Relaxed structures: CeHg3

Films of CeHg3 with (0001) faces were cut to different thicknesses. Each has the bulk's composition, and bare surfaces. The in-plane lattice was held at the bulk's, and all atoms relaxed.

CeHg3 (P63/mmc), spin-polarized, relaxed in r2SCAN (VASP) (doubtful):
{"group": "P6_3/mmc", "cell": {"a": 6.818, "c": 5.035}, "sites": [["Ce", "2c", "1/3", "2/3", 0.25], ["Hg", "6h", 0.1621, 0.3241, 0.75]]}

The (0001) surface of CeHg3 (P63/mmc), 7.4 Å film, spin-polarized, relaxed in PBEsol (our DFT code):
12
Lattice="6.6839 0 0 -3.342 5.7885 0 0 0 17.9224" pbc="T T F"
Hg 0 1.793 6.47
Ce 3.342 1.929 6.462
Hg -1.789 4.892 6.47
Hg 1.789 4.892 6.47
Hg 1.704 0.984 8.961
Hg 4.98 0.984 8.961
Hg 3.342 3.821 8.961
Ce 0 3.859 8.961
Hg 0 1.793 11.453
Ce 3.342 1.929 11.461
Hg -1.789 4.892 11.453
Hg 1.789 4.892 11.453
